Computed properties of BaSn2S3 (Cmcm)

This crystal was derived from BaFe2S3 (Cmcm) by replacing Fe by Sn.

Method
Structure relaxed by PBEsol in the program VASP. Relaxed separately: the machine-learned potential PET-OMat-S.

Computing times, on virtual CPUs of a shared server
Method | k-points | One run
PBEsol (VASP) | 5×5×6 | 2.8 min on 4 CPUs
SCAN (VASP) | 5×5×6 | 4 min on 4 CPUs
HSEsol (VASP) | 3×3×3 | 7.1 min on 8 CPUs
PET-OMat-S | n/a | under 1 s on 1 CPU
One run is the wall time to compute the 12-atom cell from scratch, at fixed geometry with those k-points, plus any analysis of its bands, orbitals and charges, which differs between methods.

An atom moved by 0.9 Å as the cell relaxed, so its bonds may not be those that it was built with. A machine-learned potential finds that this structure, once disturbed, distorts and gains at least 323 meV per atom. The density of states is a broadened average over interpolated bands, and can be 20% or more from the value at the Fermi level itself. The formation energy's elemental references include the S8 molecule.

Structure
Orthorhombic, Cmcm (No. 63), with a = 10.473 Å, b = 11.100 Å, c = 6.010 Å
S 8g (0.3281, 0.0928, 1/4), 4c (0, 0.1948, 3/4)
Sn 8e (0.1483, 0, 0)
Ba 4c (0, 0.3500, 1/4)

Stability
At 0 K, PET-OMat-S finds it unstable, with imaginary vibration at the zone centre (down to 150i cm⁻¹).

Properties
Method | Formation energy (eV/atom) | Volume per atom (Å³) | Density of states within 0.4 eV of E_F (states/eV per atom)
PBEsol | −0.597 | 29.11 | 0.32
PET-OMat-S | −0.599 | 32.39 | n/a

It has no band gap in PBEsol.